Computed properties of Sn3GeSi2 (C222)

Sn3GeSi2 was built from Sn3GeSi2 (I-4m2; itself made from Si by substitution) by rearranging the Si and Ge atoms into a pattern of space group C222.

Method
VASP relaxed the cell in HSE06, with PBE PAW potentials (Si, Ge_d, Sn_d), a 500 eV cutoff, Gaussian smearing of 0.02 eV, 25% exact exchange screened at 0.2 1/Å, and energies, forces and stresses corrected to twice the k-points along each axis by r2SCAN's change. That geometry also served for LDA+SOC (GPAW). A copy was also relaxed with r2SCAN (VASP).

Computing times, on virtual CPUs of a shared Intel Xeon server
Method | k-points | One run
HSE06 (VASP) | 3×3×3 | not given
r2SCAN (VASP) | 4×4×4 | not given
LDA+SOC (GPAW) | 4×4×4 | 8.8 min on 2 CPUs
SCAN (VASP) | 4×4×4 | not given
HSEsol (VASP) | 2×2×2 | not given
One run is the wall time to compute the 12-atom cell from scratch, at fixed geometry with those k-points, plus any analysis of its bands, orbitals and charges, which differs between methods. Semilocal runs correct the energies, forces and stresses of HSE06 (VASP) for a coarse k-mesh, and a single run's time leaves them out.

The HSE06 k-mesh is coarse, which can put its gap about 0.05 eV off.

Properties
Property | HSE06 | r2SCAN | LDA+SOC
Band gap (eV) | 0.75 | 0.42 | 0.00
Formation energy (eV/atom) | 0.111 | 0.112 | n/a
Volume per atom (Å³) | 27.59 | 27.68 | n/a
Harmonic-mean electron mass (m_e) | n/a | 0.118 | n/a

In HSE06 the valence edge is mainly Sn p and Si p. r2SCAN-L in the program VASP has no result, as it failed a test of convergence.

Stability
At 0 K, the machine-learned potential PET-OMat-S finds no imaginary vibration in a supercell of 48 atoms. In HSE06 it is unstable against its elements.

Structure
The crystal is orthorhombic (C222). Its primitive cell in POSCAR format:
Sn3GeSi2
1.0
4.2735 4.2735 0
4.2739 -4.2739 0
-2.1368 -2.1368 -9.0632
Si Ge Sn
4 2 6
Direct
0.6675 0.25 0.835
0.1675 0.75 0.835
0.3334 0.25 0.1668
0.0016 0.25 0.5032
0.8341 0.75 0.1681
0.5009 0.75 0.5019
0.6675 0.4939 0.335
0.1675 0.0061 0.335
0.8377 0.0015 0.6703
0.3327 0.4985 0.6703
0.4973 0.0015 0.9997
0.0023 0.4985 0.9997